Relaxed structures: Sc3Sb2Te

Superlattices of Sc3Sb2Te and Sc3Bi2Te were built with (11-20) interfaces. Each has n planes of Sb and then n of Bi, and n was varied. Indices refer to the conventional cell of the ordered crystal (P-3m1). On the cubic axes of the simpler crystal in which Sb and Te aren't told apart, (11-20) is of the type {110}. Each stands free: its atoms and lattice relaxed, so the two kinds of layer share one in-plane lattice. The two pure crystals are given unstrained, in the same structure.

Sc3Sb2Te (P-3m1), relaxed in HSE12:
{"group": "P-3m1", "cell": {"a": 4.145, "c": 10.156}, "sites": [["Sb", "2d", "1/3", "2/3", 0.8347], ["Sc", "1a", 0, 0, 0], ["Sc", "2d", "1/3", "2/3", 0.3216], ["Te", "1b", 0, 0, 0.5]]}

Sc3BiSbTe (P2/m), 1 + 1 superlattice, relaxed in PBEsol:
{"group": "P2/m", "cell": {"a": 7.162, "b": 4.137, "c": 10.137, "beta": 90.05}, "sites": [["Bi", "2m", 0.3336, 0, 0.8318], ["Sb", "2n", 0.1668, 0.5, 0.1652], ["Sc", "1a", 0, 0, 0], ["Sc", "1e", 0.5, 0.5, 0], ["Sc", "2m", 0.3271, 0, 0.328], ["Sc", "2n", 0.1605, 0.5, 0.6689], ["Te", "1c", 0, 0, 0.5], ["Te", "1h", 0.5, 0.5, 0.5]]}

Sc3BiSbTe (P2/m), 1 + 1 superlattice, relaxed in HSE06:
{"group": "P2/m", "cell": {"a": 7.233, "b": 4.177, "c": 10.235, "beta": 90.03}, "sites": [["Bi", "2m", 0.3335, 0, 0.832], ["Sb", "2n", 0.1668, 0.5, 0.1654], ["Sc", "1a", 0, 0, 0], ["Sc", "1e", 0.5, 0.5, 0], ["Sc", "2m", 0.3275, 0, 0.3256], ["Sc", "2n", 0.1608, 0.5, 0.6716], ["Te", "1c", 0, 0, 0.5], ["Te", "1h", 0.5, 0.5, 0.5]]}

Sc3BiSbTe (P2/m), 1 + 1 superlattice, relaxed in HSE12:
{"group": "P2/m", "cell": {"a": 7.227, "b": 4.174, "c": 10.227, "beta": 90.03}, "sites": [["Bi", "2m", 0.3335, 0, 0.832], ["Sb", "2n", 0.1668, 0.5, 0.1654], ["Sc", "1a", 0, 0, 0], ["Sc", "1e", 0.5, 0.5, 0], ["Sc", "2m", 0.3276, 0, 0.3254], ["Sc", "2n", 0.1609, 0.5, 0.6719], ["Te", "1c", 0, 0, 0.5], ["Te", "1h", 0.5, 0.5, 0.5]]}

Sc3BiSbTe (P2/c), 2 + 2 superlattice, relaxed in PBEsol:
{"group": "P2/c", "cell": {"a": 10.135, "b": 8.281, "c": 7.159, "beta": 90.09}, "sites": [["Bi", "4g", 0.1654, 0.3755, 0.914], ["Sb", "4g", 0.1678, 0.1248, 0.4193], ["Sc", "2e", 0, 0.1164, 0.75], ["Sc", "2e", 0, 0.3654, 0.25], ["Sc", "4g", 0.3279, 0.1227, 0.0866], ["Sc", "4g", 0.3312, 0.3721, 0.5801], ["Te", "2f", 0.5, 0.1247, 0.75], ["Te", "2f", 0.5, 0.3751, 0.25]]}

Sc3BiSbTe (P2/c), 2 + 2 superlattice, relaxed in HSE06:
{"group": "P2/c", "cell": {"a": 10.232, "b": 8.359, "c": 7.231, "beta": 90.06}, "sites": [["Bi", "4g", 0.1658, 0.3754, 0.9145], ["Sb", "4g", 0.1674, 0.1247, 0.419], ["Sc", "2e", 0, 0.1173, 0.75], ["Sc", "2e", 0, 0.3665, 0.25], ["Sc", "4g", 0.3252, 0.1225, 0.0869], ["Sc", "4g", 0.3284, 0.372, 0.58], ["Te", "2f", 0.5, 0.1247, 0.75], ["Te", "2f", 0.5, 0.3751, 0.25]]}

Sc3BiSbTe (P2/c), 2 + 2 superlattice, relaxed in HSE12:
{"group": "P2/c", "cell": {"a": 10.224, "b": 8.353, "c": 7.226, "beta": 90.05}, "sites": [["Bi", "4g", 0.1659, 0.3754, 0.9145], ["Sb", "4g", 0.1673, 0.1247, 0.4189], ["Sc", "2e", 0, 0.1175, 0.75], ["Sc", "2e", 0, 0.3666, 0.25], ["Sc", "4g", 0.3249, 0.1225, 0.0869], ["Sc", "4g", 0.3281, 0.3719, 0.58], ["Te", "2f", 0.5, 0.1247, 0.75], ["Te", "2f", 0.5, 0.3751, 0.25]]}

Sc3Bi2Te (P-3m1), relaxed in PBEsol:
{"group": "P-3m1", "cell": {"a": 4.169, "c": 10.206}, "sites": [["Bi", "2d", "1/3", "2/3", 0.8318], ["Sc", "1a", 0, 0, 0], ["Sc", "2d", "1/3", "2/3", 0.3352], ["Te", "1b", 0, 0, 0.5]]}

Sc3Bi2Te (P-3m1), relaxed in HSE06:
{"group": "P-3m1", "cell": {"a": 4.208, "c": 10.293}, "sites": [["Bi", "2d", "1/3", "2/3", 0.8319], ["Sc", "1a", 0, 0, 0], ["Sc", "2d", "1/3", "2/3", 0.3326], ["Te", "1b", 0, 0, 0.5]]}

Sc3Bi2Te (P-3m1), relaxed in HSE12:
{"group": "P-3m1", "cell": {"a": 4.204, "c": 10.287}, "sites": [["Bi", "2d", "1/3", "2/3", 0.8319], ["Sc", "1a", 0, 0, 0], ["Sc", "2d", "1/3", "2/3", 0.3325], ["Te", "1b", 0, 0, 0.5]]}
